Relaxed structures from a DFT study of Gd on Y's site in YOF (R-3m)

They can include metastable forms and reference structures, such as a clean host or a free molecule. Learned potentials proposed many of the starting structures, and made any amorphous part.

A periodic cell (44 F, 44 O and 44 Y atoms), relaxed in r2SCAN:
132
Lattice="-1.8981 -1.0959 12.5995 -11.3886 2.1917 -6.2998 3.7962 -10.9587 -6.2998" pbc="T T T"
O -7.595 -8.768 -10.31
O -5.697 -7.67 -8.591
O -7.593 -4.383 -8.591
Y -7.595 -8.767 -8.035
Y -3.799 -8.766 -8.035
Y -5.695 -5.479 -8.035
F -1.903 -9.862 -6.986
F -7.593 -6.575 -6.984
F -3.797 -6.574 -6.983
F -9.489 -3.29 -6.984
F -7.594 -8.767 -5.614
F -3.799 -8.766 -5.613
F -0.007 -8.767 -5.612
F -9.494 -5.48 -5.612
F -5.696 -5.477 -5.613
F -1.899 -5.477 -5.614
F -7.591 -2.191 -5.614
F -9.49 1.095 -5.615
Y -5.696 -9.863 -4.565
Y -1.901 -9.865 -4.566
Y 1.894 -9.862 -4.564
Y -7.593 -6.575 -4.564
Y -3.796 -6.575 -4.564
Y -0.003 -6.572 -4.564
Y -9.491 -3.287 -4.565
Y -5.693 -3.287 -4.563
Y -7.593 0 -4.564
O -5.695 -7.671 -4.009
O -1.899 -7.672 -4.008
O 1.894 -7.669 -4.008
O -7.594 -4.383 -4.01
O -3.795 -4.383 -4.007
O -9.492 -1.095 -4.009
O -5.693 -1.093 -4.009
O -5.694 -9.862 -2.29
O -1.898 -9.86 -2.293
O 1.898 -9.862 -2.293
O -7.593 -6.575 -2.289
O -3.797 -6.575 -2.29
O -0.001 -6.577 -2.29
O -9.49 -3.286 -2.289
O -5.697 -3.289 -2.29
O -1.898 -3.289 -2.289
O -11.391 0.001 -2.291
O -7.595 0.001 -2.29
O -3.797 0.001 -2.289
Y -9.493 -7.672 -1.732
Y -5.694 -7.671 -1.735
Y -1.899 -7.67 -1.734
Y 1.896 -7.671 -1.734
Y -7.594 -4.384 -1.736
Y -3.797 -4.383 -1.734
Y 0.001 -4.385 -1.734
Y -9.493 -1.094 -1.735
Y -5.697 -1.096 -1.736
Y -1.899 -1.096 -1.733
F -7.593 -8.766 -0.684
F -3.796 -8.764 -0.684
F -0.001 -8.768 -0.687
F -9.493 -5.481 -0.686
F -5.694 -5.478 -0.685
F -1.903 -5.478 -0.683
F -7.593 -2.191 -0.686
F -3.799 -2.194 -0.686
F -0.003 -2.192 -0.684
F -9.492 1.097 -0.685
F 0 -10.957 0.685
F -9.494 -7.671 0.687
F -5.696 -7.669 0.686
F -1.898 -7.671 0.688
F -7.595 -4.384 0.683
F -3.8 -4.382 0.688
F -0.002 -4.385 0.684
F -9.492 -1.096 0.683
F -5.701 -1.097 0.683
F -1.905 -1.095 0.687
Y -7.594 -8.767 1.735
Y -3.797 -8.767 1.736
Y -0.003 -8.766 1.737
Y -9.493 -5.48 1.734
Y -5.696 -5.479 1.736
Y -1.9 -5.478 1.737
Y -11.39 -2.19 1.735
Y -7.598 -2.193 1.733
Y -3.802 -2.19 1.735
Y 0 -2.193 1.734
O -5.696 -9.863 2.29
O -1.9 -9.863 2.294
O 1.897 -9.862 2.293
O -7.595 -6.575 2.29
O -3.798 -6.575 2.29
O -0.001 -6.573 2.293
O -9.493 -3.288 2.29
O -5.699 -3.287 2.291
O -1.9 -3.286 2.292
O -11.39 0 2.291
O -7.595 -0.002 2.29
O -3.804 -0.001 2.292
O -3.799 -8.766 4.011
O -0.002 -8.767 4.01
O -5.694 -5.479 4.009
O -1.9 -5.478 4.011
O -11.389 -2.192 4.011
O -7.591 -2.19 4.009
O -3.797 -2.191 4.008
Y -1.9 -9.862 4.568
Y -3.797 -6.574 4.565
Y -0.001 -6.575 4.565
Y -9.491 -3.288 4.564
Y -5.694 -3.286 4.565
Y -1.9 -3.287 4.566
Y -11.39 0.001 4.565
Y -7.59 0.002 4.564
Y -3.795 0.002 4.567
F -0.002 -10.959 5.618
F -1.9 -7.671 5.615
F -7.59 -4.382 5.615
F -3.798 -4.383 5.615
F -0.002 -4.384 5.614
F -9.488 -1.095 5.615
F -5.689 -1.092 5.611
F -1.902 -1.094 5.614
F -0.002 -6.572 6.984
F -5.694 -3.285 6.987
F -1.9 -3.285 6.985
F -7.591 0.001 6.985
Y -3.797 -4.381 8.037
Y -5.692 -1.094 8.034
Y -1.899 -1.096 8.037
O -1.899 -5.478 8.592
O -3.797 -2.189 8.594
O -1.899 -1.096 10.311

A periodic cell (44 F, 1 Gd, 44 O and 43 Y atoms, charge -2), relaxed in r2SCAN:
132
Lattice="-1.8981 -1.0959 12.5995 -11.3886 2.1917 -6.2998 3.7962 -10.9587 -6.2998" pbc="T T T"
O -7.574 -8.781 -10.333
O -5.683 -7.681 -8.586
O -7.58 -4.381 -8.586
Gd -7.602 -8.764 -8.042
Y -3.785 -8.762 -8.048
Y -5.686 -5.482 -8.048
F -1.893 -9.868 -6.984
F -7.589 -6.569 -6.974
F -3.791 -6.577 -6.977
F -9.491 -3.29 -6.981
F -7.591 -8.768 -5.609
F -3.789 -8.766 -5.624
F 0.005 -8.768 -5.627
F -9.491 -5.484 -5.625
F -5.688 -5.482 -5.623
F -1.893 -5.482 -5.629
F -7.59 -2.196 -5.629
F -9.485 1.091 -5.624
Y -5.699 -9.865 -4.559
Y -1.896 -9.874 -4.563
Y 1.912 -9.863 -4.562
Y -7.585 -6.582 -4.558
Y -3.784 -6.574 -4.558
Y -0.002 -6.571 -4.56
Y -9.488 -3.287 -4.56
Y -5.7 -3.29 -4.563
Y -7.586 -0.012 -4.562
O -5.677 -7.669 -4.021
O -1.892 -7.685 -4.023
O 1.888 -7.673 -4.025
O -7.596 -4.394 -4.022
O -3.803 -4.377 -4.022
O -9.487 -1.089 -4.026
O -5.678 -1.096 -4.025
O -5.682 -9.866 -2.283
O -1.905 -9.851 -2.288
O 1.864 -9.86 -2.285
O -7.6 -6.569 -2.285
O -3.807 -6.586 -2.284
O 0.006 -6.591 -2.284
O -9.489 -3.303 -2.285
O -5.681 -3.294 -2.286
O -1.895 -3.279 -2.287
O -11.378 -0.009 -2.29
O -7.596 0.006 -2.288
O -3.806 -0.01 -2.287
Y -0.004 -4.393 -1.751
Y -5.701 -1.101 -1.752
Y -9.49 -7.678 -1.749
Y -5.7 -7.674 -1.749
Y -1.9 -7.665 -1.748
Y 1.904 -7.67 -1.748
Y -7.585 -4.379 -1.744
Y -3.787 -4.389 -1.747
Y -9.486 -1.103 -1.749
Y -1.899 -1.092 -1.747
F -7.591 -8.769 -0.681
F -3.798 -8.769 -0.683
F -0.007 -8.774 -0.686
F -9.49 -5.48 -0.687
F -5.691 -5.482 -0.684
F -1.898 -5.483 -0.679
F -7.591 -2.193 -0.681
F -3.797 -2.194 -0.685
F 0 -2.197 -0.686
F -9.479 1.09 -0.677
F -0.002 -10.964 0.668
F -9.484 -7.672 0.669
F -5.691 -7.671 0.669
F -1.899 -7.675 0.674
F -7.588 -4.383 0.674
F -3.792 -4.386 0.674
F 0.002 -4.392 0.67
F -9.487 -1.1 0.675
F -5.693 -1.098 0.667
F -1.897 -1.099 0.67
Y -7.583 -8.761 1.741
Y -3.802 -8.769 1.737
Y -0.004 -8.778 1.734
Y -9.495 -5.486 1.736
Y -5.689 -5.489 1.738
Y -1.889 -5.484 1.739
Y -11.377 -2.197 1.74
Y -7.583 -2.189 1.742
Y -3.799 -2.189 1.739
Y -0.006 -2.209 1.733
O -5.693 -9.879 2.274
O -1.907 -9.863 2.276
O 1.9 -9.852 2.277
O -7.592 -6.562 2.275
O -3.783 -6.573 2.275
O 0.01 -6.589 2.278
O -9.474 -3.293 2.276
O -5.692 -3.302 2.277
O -1.911 -3.294 2.275
O -11.396 -0.008 2.28
O -7.599 0.009 2.276
O -3.783 0.011 2.265
O -3.781 -8.778 4.013
O 0.006 -8.761 4.012
O -5.695 -5.47 4.013
O -1.911 -5.491 4.013
O -11.4 -2.19 4.015
O -7.601 -2.208 4.016
O -3.783 -2.215 4.015
Y -3.804 -6.583 4.549
Y -9.498 -3.288 4.549
Y -3.821 -0.016 4.536
Y -1.887 -9.868 4.552
Y -0.002 -6.572 4.553
Y -5.692 -3.283 4.554
Y -1.885 -3.3 4.552
Y -11.38 0 4.556
Y -7.587 -0.009 4.552
F 0.003 -10.962 5.618
F -1.899 -7.675 5.615
F -7.592 -4.386 5.617
F -3.794 -4.391 5.616
F 0.004 -4.39 5.62
F -9.487 -1.101 5.619
F -5.696 -1.101 5.622
F -1.907 -1.102 5.626
F 0.001 -6.576 6.972
F -5.691 -3.291 6.976
F -1.896 -3.292 6.977
F -7.588 -0.005 6.975
Y -3.796 -4.396 8.036
Y -5.685 -1.098 8.04
Y -1.9 -1.094 8.044
O -1.889 -5.468 8.576
O -3.789 -2.205 8.577
O -1.894 -1.112 10.318

A periodic cell (44 F, 1 Gd, 44 O and 43 Y atoms, charge -1, atomic moments summing to 0.6 μB), relaxed in r2SCAN:
132
Lattice="-1.8981 -1.0959 12.5995 -11.3886 2.1917 -6.2998 3.7962 -10.9587 -6.2998" pbc="T T T"
O -7.593 -8.841 -10.351
O -5.614 -7.701 -8.563
O -7.591 -4.315 -8.564
Gd -7.591 -8.715 -8.067
Y -5.738 -5.504 -8.073
Y -3.771 -8.78 -8.035
F -1.887 -9.875 -6.984
F -3.78 -6.574 -6.972
F -9.495 -3.284 -6.978
F -7.591 -6.566 -6.926
F -7.59 -8.769 -5.595
F -3.792 -8.769 -5.611
F -0.007 -8.767 -5.621
F -9.496 -5.482 -5.607
F -5.69 -5.479 -5.607
F -1.901 -5.468 -5.612
F -7.589 -2.192 -5.611
F -9.481 1.086 -5.623
Y -5.695 -9.866 -4.568
Y -1.888 -9.866 -4.565
Y -7.59 -6.575 -4.553
Y -3.799 -6.573 -4.568
Y -0.016 -6.565 -4.566
Y -9.491 -3.297 -4.57
Y -5.693 -3.292 -4.571
Y -7.595 0.008 -4.565
Y 1.943 -9.831 -4.529
O -5.691 -7.672 -4.004
O -1.908 -7.673 -4.009
O 1.84 -7.632 -4.038
O -7.592 -4.384 -4.006
O -3.795 -4.382 -4.005
O -9.483 -1.108 -4.012
O -5.691 -1.099 -4.011
O -5.693 -9.862 -2.291
O -1.908 -9.862 -2.291
O 1.82 -9.894 -2.262
O -7.591 -6.574 -2.284
O -3.798 -6.575 -2.288
O -0.003 -6.574 -2.287
O -9.49 -3.289 -2.292
O -5.696 -3.289 -2.293
O -1.9 -3.286 -2.286
O -11.387 -0.02 -2.294
O -7.586 -0.013 -2.294
O -3.794 -0.003 -2.291
Y 1.943 -7.697 -1.772
Y -9.492 -7.671 -1.74
Y -5.693 -7.674 -1.727
Y -1.889 -7.669 -1.736
Y -7.595 -4.382 -1.727
Y -3.795 -4.385 -1.737
Y 0.003 -4.394 -1.733
Y -9.494 -1.092 -1.736
Y -5.691 -1.101 -1.738
Y -1.898 -1.094 -1.726
F -7.592 -8.767 -0.687
F -3.793 -8.769 -0.687
F -0.018 -8.765 -0.672
F -9.491 -5.478 -0.689
F -5.689 -5.475 -0.692
F -1.902 -5.482 -0.683
F -7.591 -2.19 -0.691
F -3.802 -2.196 -0.691
F -0.002 -2.196 -0.688
F -9.478 1.08 -0.673
F -9.491 -7.669 0.637
F -0.005 -10.964 0.694
F -5.685 -7.671 0.677
F -1.904 -7.67 0.689
F -7.589 -4.373 0.673
F -3.788 -4.381 0.677
F -0.005 -4.399 0.683
F -9.49 -1.1 0.685
F -5.699 -1.1 0.678
F -1.91 -1.104 0.675
Y -3.806 -8.769 1.735
Y -0.002 -8.766 1.729
Y -5.678 -5.469 1.732
Y -1.899 -5.484 1.741
Y -11.381 -2.2 1.737
Y -7.597 -2.2 1.733
Y -3.793 -2.182 1.737
Y -0.002 -2.217 1.731
Y -7.637 -8.736 1.768
Y -9.49 -5.524 1.765
O -5.689 -9.866 2.286
O -1.898 -9.864 2.292
O 1.896 -9.864 2.289
O -3.789 -6.578 2.293
O -0.003 -6.579 2.295
O -7.534 -6.536 2.26
O -9.49 -3.282 2.29
O -5.693 -3.28 2.289
O -1.907 -3.297 2.292
O -11.386 -0.002 2.293
O -7.593 -0.001 2.287
O -3.801 -0.004 2.288
O -3.783 -8.766 4.011
O 0 -8.766 4.008
O -5.69 -5.477 4.011
O -1.897 -5.479 4.015
O -11.394 -2.185 4.013
O -7.584 -2.187 4.007
O -3.8 -2.203 4.012
Y -1.891 -9.866 4.57
Y -3.806 -6.572 4.566
Y 0.002 -6.574 4.572
Y -9.488 -3.27 4.567
Y -5.699 -3.3 4.565
Y -1.894 -3.282 4.568
Y -11.388 0.004 4.571
Y -7.594 -0.001 4.561
Y -3.82 -0.014 4.569
F 0.001 -10.959 5.613
F -1.9 -7.669 5.612
F -7.584 -4.378 5.624
F -3.795 -4.383 5.624
F 0.002 -4.383 5.617
F -9.483 -1.087 5.616
F -5.705 -1.104 5.625
F -1.908 -1.112 5.63
F -0.004 -6.565 6.979
F -5.689 -3.288 6.993
F -1.897 -3.293 6.993
F -7.587 0 6.984
Y -3.796 -4.381 8.04
Y -5.694 -1.096 8.039
Y -1.894 -1.099 8.032
O -1.9 -5.469 8.596
O -3.794 -2.191 8.595
O -1.898 -1.097 10.31

A periodic cell (44 F, 1 Gd, 44 O and 43 Y atoms, charge +2), relaxed in r2SCAN:
132
Lattice="-1.8981 -1.0959 12.5995 -11.3886 2.1917 -6.2998 3.7962 -10.9587 -6.2998" pbc="T T T"
O -8.05 -8.51 -9.929
O -5.672 -7.709 -8.602
O -7.572 -4.37 -8.597
Y -3.745 -8.774 -8.04
Y -5.676 -5.473 -8.025
Gd -7.411 -8.875 -7.765
F -1.906 -9.87 -7
F -7.665 -6.617 -6.988
F -3.796 -6.583 -6.998
F -9.483 -3.291 -6.995
F -0.085 -8.715 -5.686
F -3.787 -8.759 -5.598
F -9.516 -5.466 -5.626
F -5.716 -5.504 -5.634
F -1.904 -5.475 -5.627
F -7.585 -2.195 -5.622
F -7.557 -8.792 -5.51
F -9.846 1.295 -5.321
Y 1.709 -9.752 -4.827
Y -1.947 -9.856 -4.561
Y -3.799 -6.571 -4.57
Y -0.03 -6.527 -4.575
Y -9.48 -3.312 -4.558
Y -5.695 -3.288 -4.562
Y -5.674 -9.879 -4.499
Y -7.582 -6.563 -4.537
Y -7.591 -0.015 -4.539
O -5.685 -7.669 -3.992
O -1.892 -7.666 -4.007
O 1.855 -7.674 -4.015
O -7.587 -4.388 -4.002
O -3.804 -4.385 -4.016
O -9.498 -1.122 -4.021
O -5.709 -1.098 -4.005
O 2.316 -10.097 -2.665
O -5.694 -9.868 -2.266
O -1.914 -9.869 -2.262
O -7.586 -6.577 -2.277
O -3.78 -6.575 -2.293
O 0.009 -6.552 -2.281
O -9.479 -3.313 -2.282
O -5.687 -3.287 -2.282
O -1.904 -3.284 -2.294
O -11.348 -0.008 -2.293
O -7.598 -0.007 -2.293
O -3.804 -0.002 -2.304
Y -1.898 -7.659 -1.759
Y 1.941 -7.555 -1.754
Y -1.911 -1.109 -1.754
Y -9.474 -7.666 -1.747
Y -5.683 -7.664 -1.732
Y -7.576 -4.389 -1.72
Y -3.795 -4.385 -1.736
Y -0.011 -4.363 -1.741
Y -9.46 -1.148 -1.726
Y -5.691 -1.101 -1.729
F 0.344 -8.96 -0.968
F -7.564 -8.788 -0.671
F -3.805 -8.743 -0.669
F -9.495 -5.519 -0.658
F -5.683 -5.483 -0.683
F -1.905 -5.479 -0.677
F -7.588 -2.195 -0.672
F -3.773 -2.169 -0.663
F 0.022 -2.207 -0.669
F -9.393 1.036 -0.606
F -1.754 -7.748 0.585
F -0.029 -10.937 0.675
F -9.497 -7.773 0.699
F -5.716 -7.649 0.707
F -7.591 -4.386 0.69
F -3.806 -4.363 0.691
F -0.008 -4.386 0.696
F -9.499 -1.113 0.71
F -5.696 -1.087 0.699
F -1.825 -1.039 0.697
Y -3.779 -8.776 1.703
Y 0.027 -8.775 1.746
Y -7.51 -8.668 1.741
Y -9.489 -5.459 1.723
Y -5.676 -5.455 1.726
Y -1.895 -5.501 1.722
Y -0.046 -2.316 1.749
Y -11.387 -2.188 1.736
Y -7.605 -2.19 1.748
Y -3.813 -2.194 1.724
O -5.677 -9.858 2.259
O -1.899 -9.859 2.271
O 1.913 -9.866 2.288
O -3.768 -6.593 2.251
O -0.001 -6.576 2.297
O -7.593 -6.546 2.302
O -9.492 -3.296 2.3
O -5.706 -3.274 2.305
O -1.922 -3.304 2.294
O -11.401 -0.002 2.319
O -7.592 -0.008 2.319
O -3.812 0.045 2.294
O -3.797 -8.76 3.984
O 0.01 -8.767 3.987
O -5.683 -5.491 3.995
O -1.899 -5.473 4.002
O -11.39 -2.193 4.008
O -3.796 -2.217 3.994
O -7.622 -2.176 4.051
Y -1.918 -9.848 4.505
Y -3.786 -6.578 4.554
Y -0.004 -6.58 4.566
Y -9.496 -3.27 4.579
Y -5.712 -3.309 4.574
Y -1.903 -3.312 4.577
Y -3.874 -0.094 4.554
Y -11.417 0.007 4.558
Y -7.608 0.007 4.598
F -0.042 -10.933 5.536
F -1.893 -7.657 5.593
F -7.583 -4.405 5.608
F -3.798 -4.38 5.61
F 0.002 -4.386 5.609
F -5.67 -1.117 5.592
F -1.904 -1.004 5.61
F -9.636 -1.02 5.718
F -0.004 -6.574 6.992
F -5.706 -3.285 6.983
F -1.895 -3.251 6.962
F -7.581 -0.026 6.969
Y -3.812 -4.379 8.023
Y -5.704 -1.103 8.033
Y -1.918 -1.102 8.056
O -1.911 -5.457 8.583
O -3.804 -2.192 8.583
O -1.917 -1.093 10.32

A periodic cell (44 F, 1 Gd, 44 O and 43 Y atoms, charge -2), relaxed in r2SCAN:
132
Lattice="-1.8981 -1.0959 12.5995 -11.3886 2.1917 -6.2998 3.7962 -10.9587 -6.2998" pbc="T T T"
O -7.594 -8.893 -10.378
O -5.572 -7.725 -8.537
O -7.589 -4.265 -8.537
Gd -7.591 -8.662 -8.097
Y -5.789 -5.535 -8.104
Y -3.762 -8.786 -8.034
F -1.883 -9.884 -6.985
F -3.77 -6.574 -6.962
F -9.5 -3.276 -6.965
F -7.592 -6.566 -6.887
F -7.588 -8.769 -5.591
F -3.789 -8.773 -5.611
F -0.018 -8.769 -5.629
F -9.497 -5.482 -5.6
F -5.691 -5.479 -5.6
F -1.906 -5.459 -5.607
F -7.586 -2.187 -5.606
F -9.475 1.075 -5.631
Y -5.694 -9.863 -4.578
Y -1.879 -9.869 -4.565
Y -7.589 -6.577 -4.552
Y -3.806 -6.578 -4.574
Y -0.028 -6.561 -4.563
Y -9.488 -3.301 -4.572
Y -5.696 -3.294 -4.577
Y -7.602 0.017 -4.565
Y 1.994 -9.804 -4.494
O 1.799 -7.608 -4.063
O -5.693 -7.673 -3.998
O -1.917 -7.675 -4.008
O -7.593 -4.386 -4.002
O -3.795 -4.382 -4.002
O -9.48 -1.114 -4.015
O -5.689 -1.097 -4.014
O -5.692 -9.862 -2.293
O -1.913 -9.863 -2.292
O -7.589 -6.574 -2.28
O -3.796 -6.576 -2.287
O -0.006 -6.574 -2.284
O -9.494 -3.289 -2.288
O -5.697 -3.293 -2.295
O -1.9 -3.288 -2.281
O -11.388 -0.024 -2.297
O -7.585 -0.019 -2.296
O -3.793 -0.005 -2.29
O 1.777 -9.918 -2.234
Y 1.995 -7.725 -1.803
Y -9.491 -7.673 -1.738
Y -5.691 -7.677 -1.716
Y -1.878 -7.671 -1.734
Y -7.601 -4.38 -1.719
Y -3.795 -4.387 -1.735
Y 0.011 -4.404 -1.73
Y -9.502 -1.081 -1.74
Y -5.694 -1.106 -1.742
Y -1.892 -1.093 -1.716
F -7.588 -8.768 -0.689
F -3.788 -8.773 -0.686
F -0.03 -8.767 -0.66
F -9.492 -5.476 -0.693
F -5.687 -5.471 -0.695
F -1.905 -5.484 -0.678
F -7.594 -2.186 -0.695
F -3.809 -2.198 -0.696
F -0.002 -2.202 -0.688
F -9.474 1.07 -0.668
F -9.49 -7.669 0.598
F -0.007 -10.967 0.698
F -5.671 -7.672 0.671
F -1.908 -7.668 0.695
F -7.585 -4.361 0.665
F -3.78 -4.376 0.673
F -0.012 -4.409 0.686
F -9.49 -1.103 0.684
F -5.7 -1.102 0.671
F -1.918 -1.116 0.665
Y -3.814 -8.773 1.74
Y 0 -8.765 1.722
Y -5.664 -5.46 1.735
Y -11.374 -2.206 1.742
Y -7.6 -2.206 1.733
Y -3.787 -2.17 1.74
Y -0.001 -2.231 1.732
Y -7.688 -8.71 1.803
Y -9.49 -5.581 1.799
Y -1.899 -5.486 1.751
O -7.49 -6.511 2.234
O -5.684 -9.869 2.288
O -1.895 -9.866 2.294
O 1.896 -9.865 2.29
O -3.782 -6.581 2.298
O -0.002 -6.579 2.299
O -9.488 -3.277 2.292
O -5.69 -3.271 2.287
O -1.912 -3.301 2.295
O -11.381 0 2.295
O -7.595 -0.002 2.283
O -3.806 -0.006 2.29
O -3.775 -8.768 4.015
O 0.002 -8.766 4.008
O -5.687 -5.477 4.013
O -1.897 -5.477 4.024
O -11.395 -2.178 4.018
O -7.577 -2.183 4.007
O -3.801 -2.211 4.016
Y -1.885 -9.864 4.578
Y -3.816 -6.573 4.57
Y 0.001 -6.574 4.582
Y -9.487 -3.258 4.57
Y -5.7 -3.312 4.564
Y -1.888 -3.272 4.569
Y -11.389 0.008 4.58
Y -7.591 0.002 4.555
Y -3.83 -0.022 4.569
F 0.002 -10.961 5.608
F -1.902 -7.667 5.614
F -7.574 -4.37 5.635
F -3.79 -4.381 5.631
F 0.003 -4.379 5.62
F -9.473 -1.078 5.618
F -5.71 -1.11 5.631
F -1.911 -1.121 5.639
F -0.008 -6.552 6.974
F -5.68 -3.287 7.001
F -1.895 -3.295 6.997
F -7.582 0 6.984
Y -3.791 -4.377 8.046
Y -5.691 -1.095 8.04
Y -1.886 -1.1 8.023
O -1.899 -5.464 8.601
O -3.79 -2.189 8.6
O -1.895 -1.098 10.307

A periodic cell (22 F, 1 Gd, 22 O and 21 Y atoms, charge +2), relaxed in HSE06:
66
Lattice="7.5924 -6.5752 0 -7.5924 -2.1917 6.2998 -1.8981 -7.6711 -6.2998" pbc="T T T"
F 0.002 -8.752 -5.527
Y 3.941 -13.045 -4.844
Y 1.89 -9.849 -4.562
Y -1.91 -9.828 -4.548
O -0.033 -10.977 -4.037
O 3.85 -10.974 -3.964
O 1.926 -7.666 -3.968
O 2.046 -14.157 -3.896
O -1.926 -7.607 -3.946
O 3.028 -13.572 -2.955
O 0.007 -13.181 -2.279
O -5.714 -9.871 -2.258
O -1.852 -9.92 -2.274
O 1.855 -9.842 -2.308
O 5.712 -9.822 -2.265
O 0.048 -6.549 -2.241
Y 5.729 -7.653 -1.759
Y 0.015 -4.351 -1.752
Y -3.787 -10.971 -1.717
Y 0.024 -11.005 -1.742
Y 3.761 -10.772 -1.736
Gd -1.76 -7.783 -1.668
Y 1.945 -7.632 -1.73
Y -5.898 -7.807 -1.465
F -2.322 -5.669 -0.975
F 2.107 -12.154 -0.744
F -5.714 -12.066 -0.665
F -1.907 -12.06 -0.686
F 3.781 -8.751 -0.701
F -3.804 -8.592 -0.708
F 1.919 -5.449 -0.651
F -7.68 -8.837 -0.619
F 0.099 -8.729 -0.624
F 0.033 -2.174 -0.648
F -1.849 -14.207 0.649
F 0.081 -10.995 0.623
F -0.162 -4.468 0.582
F -3.798 -10.918 0.676
F -1.845 -7.643 0.728
F 5.684 -7.625 0.674
F 3.843 -4.401 0.697
F -3.743 -4.321 0.717
F -5.746 -7.702 0.764
F 2.098 -7.573 0.847
Y -1.863 -12.029 1.744
Y -5.687 -5.472 1.749
Y 1.86 -5.426 1.736
Y -7.579 -8.767 1.819
Y -3.765 -8.763 1.767
Y 0.045 -8.754 1.767
Y 3.834 -8.83 1.79
Y -1.921 -5.478 1.766
O -1.851 -9.858 2.279
O 1.923 -9.874 2.309
O -7.598 -6.561 2.303
O -3.809 -6.572 2.29
O 0.013 -6.543 2.292
O -1.87 -3.265 2.329
O -3.763 -8.753 4.005
O 0.021 -8.757 3.996
O -5.705 -5.484 3.996
O -1.916 -5.457 3.992
Y -3.816 -6.559 4.543
Y -0.016 -6.553 4.516
Y -5.711 -3.321 4.578
F -1.871 -7.637 5.521

A periodic cell (22 F, 1 Gd, 22 O and 21 Y atoms), relaxed in HSE06:
66
Lattice="7.5924 -6.5752 0 -7.5924 -2.1917 6.2998 -1.8981 -7.6711 -6.2998" pbc="T T T"
F 0.005 -8.768 -5.613
Y 3.79 -13.147 -4.565
Y -1.899 -9.87 -4.564
Y 1.897 -9.863 -4.558
O 0.002 -10.96 -4.005
O 3.796 -10.955 -4.006
O -1.9 -7.672 -4.031
O 1.899 -7.672 -4.003
O -0.003 -13.152 -2.299
O -5.699 -9.864 -2.3
O -1.9 -9.896 -2.307
O 1.896 -9.863 -2.3
O 5.693 -9.86 -2.298
O -3.825 -6.558 -2.308
O 0.026 -6.556 -2.306
Y -3.802 -10.965 -1.743
Y 0.002 -10.965 -1.743
Y 3.792 -10.951 -1.745
Y -5.703 -7.672 -1.745
Gd -1.899 -7.672 -1.731
Y 1.903 -7.671 -1.743
Y 5.695 -7.67 -1.742
Y 0.003 -4.375 -1.745
F -5.694 -12.054 -0.691
F -1.899 -12.059 -0.687
F 1.893 -12.055 -0.687
F -7.594 -8.765 -0.689
F -3.816 -8.776 -0.685
F 0.017 -8.775 -0.683
F 3.794 -8.765 -0.691
F -1.9 -5.457 -0.68
F 1.901 -5.478 -0.687
F 0 -2.187 -0.689
F -1.901 -14.245 0.689
F -3.796 -10.959 0.69
F -0.003 -10.958 0.69
F -5.696 -7.67 0.692
F -1.901 -7.672 0.714
F 1.897 -7.671 0.692
F 5.688 -7.674 0.687
F -3.803 -4.381 0.691
F 0.001 -4.382 0.69
F 3.795 -4.382 0.688
Y -1.899 -12.053 1.742
Y -7.589 -8.764 1.737
Y -3.799 -8.768 1.748
Y 0.001 -8.768 1.749
Y 3.793 -8.767 1.742
Y -5.696 -5.477 1.742
Y -1.901 -5.476 1.747
Y 1.897 -5.479 1.741
O -1.899 -9.863 2.3
O 1.895 -9.863 2.299
O -7.593 -6.57 2.294
O -3.8 -6.573 2.3
O -0.001 -6.573 2.299
O 3.792 -6.576 2.294
O -1.903 -3.288 2.296
O -3.796 -8.766 4.004
O 0 -8.765 4.005
O -5.694 -5.477 4.003
O -1.901 -5.482 4.004
Y -3.798 -6.575 4.558
Y -0.002 -6.574 4.558
Y -5.695 -3.287 4.558
F -1.899 -7.671 5.609

A periodic cell (22 F, 1 Gd, 22 O and 21 Y atoms, charge -1, net moment 1 μB), relaxed in HSE06:
66
Lattice="7.5924 -6.5752 0 -7.5924 -2.1917 6.2998 -1.8981 -7.6711 -6.2998" pbc="T T T"
F 0.007 -8.772 -5.631
Y -1.902 -9.892 -4.575
Y 1.876 -9.843 -4.564
Y 3.836 -13.116 -4.53
O -1.901 -7.746 -4.068
O -0.003 -10.969 -4.013
O 3.733 -10.917 -4.041
O 1.9 -7.666 -4.014
O -0.014 -13.15 -2.303
O -5.701 -9.872 -2.301
O -1.898 -9.895 -2.312
O 1.893 -9.869 -2.303
O 5.693 -9.788 -2.274
O -3.893 -6.594 -2.282
O 0.091 -6.593 -2.282
Y 3.839 -10.98 -1.788
Gd -1.9 -7.614 -1.771
Y -0.048 -4.405 -1.789
Y -3.791 -10.951 -1.739
Y 0.003 -10.953 -1.742
Y -5.725 -7.683 -1.742
Y 1.925 -7.691 -1.749
Y 5.692 -7.649 -1.743
F -5.693 -12.054 -0.699
F -1.9 -12.057 -0.692
F 1.882 -12.047 -0.683
F -7.606 -8.771 -0.692
F -3.812 -8.781 -0.687
F 0.012 -8.775 -0.681
F 3.789 -8.766 -0.685
F 1.908 -5.474 -0.683
F 0.005 -2.186 -0.691
F -1.904 -5.456 -0.635
F -1.899 -14.24 0.635
F -3.796 -10.955 0.674
F -0.009 -10.948 0.682
F -5.691 -7.673 0.677
F -1.903 -7.668 0.706
F 1.894 -7.671 0.687
F 5.677 -7.678 0.676
F -3.796 -4.377 0.685
F -0.002 -4.394 0.679
F 3.789 -4.383 0.676
Y -3.802 -8.776 1.733
Y -0.014 -8.778 1.732
Y 3.797 -8.757 1.735
Y -5.678 -5.465 1.729
Y 1.908 -5.481 1.729
Y -1.901 -12.105 1.774
Y -7.638 -8.731 1.77
Y -1.902 -5.482 1.751
O -1.904 -9.858 2.292
O 1.895 -9.852 2.289
O -3.794 -6.574 2.295
O -0.002 -6.575 2.287
O 3.786 -6.579 2.287
O -7.533 -6.532 2.259
O -1.908 -3.294 2.293
O -3.793 -8.756 4
O 0.001 -8.761 3.996
O -5.692 -5.475 4
O -1.901 -5.479 4.006
Y -0.005 -6.571 4.543
Y -3.813 -6.572 4.56
Y -5.703 -3.297 4.553
F -1.898 -7.66 5.61
